Relaxed structures: AlB2N3

Films of AlB2N3 with (11-20) faces were cut to different thicknesses. Each has the bulk's composition, and bare surfaces. Indices refer to the conventional cell of the ordered crystal (P3m1). On the cubic axes of the simpler crystal in which B and Al aren't told apart, (11-20) is of the type {110}. The in-plane lattice was held at the bulk's, and all atoms relaxed.

The (11-20) surface of AlB2N3 (P3m1), 4.1 Å film, relaxed in PBEsol (VASP):
18
Lattice="6.7774 0 0 0 4.7555 0 0 0 15.7456" pbc="T T F"
N 0.857 3.973 6.31
Al 6.752 2.398 6.423
N 2.881 0.719 6.598
N 4.944 2.21 6.587
B 2.225 4.158 6.742
B 4.298 0.917 6.796
N 0.796 1.598 7.873
B 2.307 1.619 7.873
N 2.846 3.147 7.873
B 4.429 3.102 7.873
N 4.954 4.633 7.873
Al 0.058 4.704 7.873
B 4.298 0.917 8.95
B 2.225 4.158 9.004
N 2.881 0.719 9.148
N 4.944 2.21 9.158
Al 6.752 2.398 9.322
N 0.857 3.973 9.436

The (11-20) surface of AlB2N3 (P3m1), 5.5 Å film, relaxed in PBEsol (VASP):
24
Lattice="6.7774 0 0 0 4.7555 0 0 0 17.1184" pbc="T T F"
N 0.852 4.12 6.128
Al 6.667 2.62 6.355
N 5.004 1.976 6.494
B 2.189 4.182 6.645
N 2.881 0.695 6.734
B 4.341 0.738 6.794
B 4.322 3.121 7.026
N 2.891 3.073 7.211
N 5.088 4.339 7.244
B 2.19 1.821 7.258
Al 0.081 0.072 7.666
N 0.77 1.775 7.753
N 0.77 4.153 9.365
Al 0.081 2.45 9.452
N 2.891 0.695 9.907
N 5.088 1.961 9.875
B 2.19 4.199 9.86
B 4.322 0.744 10.092
B 4.341 3.116 10.324
N 2.881 3.072 10.385
B 2.189 1.805 10.474
N 5.004 4.354 10.625
Al 6.667 0.243 10.763
N 0.852 1.742 10.99

The (11-20) surface of AlB2N3 (P3m1), 6.9 Å film, relaxed in PBEsol (VASP):
30
Lattice="6.7774 0 0 0 4.7555 0 0 0 18.4911" pbc="T T F"
N 0.896 3.972 6.237
Al 6.753 2.424 6.369
N 2.894 0.719 6.701
N 4.963 2.222 6.704
B 2.238 4.147 6.801
B 4.302 0.917 6.934
Al 0.042 4.724 7.713
N 0.784 1.604 7.771
B 2.299 1.607 7.866
B 4.402 3.124 7.895
N 2.83 3.164 7.882
N 4.941 4.669 7.902
N 2.822 0.806 9.246
B 4.388 0.781 9.246
N 4.871 2.348 9.246
Al 6.769 2.344 9.246
N 0.755 3.991 9.246
B 2.285 3.987 9.246
B 2.299 1.607 10.625
B 4.402 3.124 10.596
N 2.83 3.164 10.609
N 4.941 4.669 10.589
N 0.784 1.604 10.72
Al 0.042 4.724 10.778
B 4.302 0.917 11.557
B 2.238 4.147 11.69
N 2.894 0.719 11.79
N 4.963 2.222 11.788
Al 6.753 2.424 12.122
N 0.896 3.972 12.254

The (11-20) surface of AlB2N3 (P3m1), 8.2 Å film, relaxed in PBEsol (VASP):
36
Lattice="6.7774 0 0 0 4.7555 0 0 0 19.8639" pbc="T T F"
N 0.917 3.972 6.212
Al 6.76 2.432 6.35
N 2.907 0.719 6.735
N 4.98 2.218 6.74
B 2.251 4.143 6.808
B 4.316 0.909 6.971
N 0.789 1.605 7.741
Al 0.046 4.729 7.672
B 2.299 1.617 7.862
B 4.405 3.133 7.902
N 2.837 3.162 7.88
N 4.952 4.659 7.907
Al 6.767 2.349 9.204
N 0.752 3.985 9.194
N 2.81 0.802 9.292
B 4.364 0.789 9.328
N 4.873 2.352 9.291
B 2.28 3.978 9.274
B 4.364 3.167 10.536
B 2.28 1.601 10.59
N 2.81 3.18 10.572
N 4.873 4.729 10.572
N 0.752 1.608 10.67
Al 6.767 4.726 10.66
N 2.837 0.784 11.984
B 4.405 0.756 11.962
N 4.952 2.282 11.957
B 2.299 3.995 12.002
N 0.789 3.983 12.122
Al 0.046 2.352 12.192
B 4.316 3.287 12.893
B 2.251 1.766 13.056
N 2.907 3.097 13.128
N 4.98 4.596 13.124
Al 6.76 0.055 13.514
N 0.917 1.594 13.652
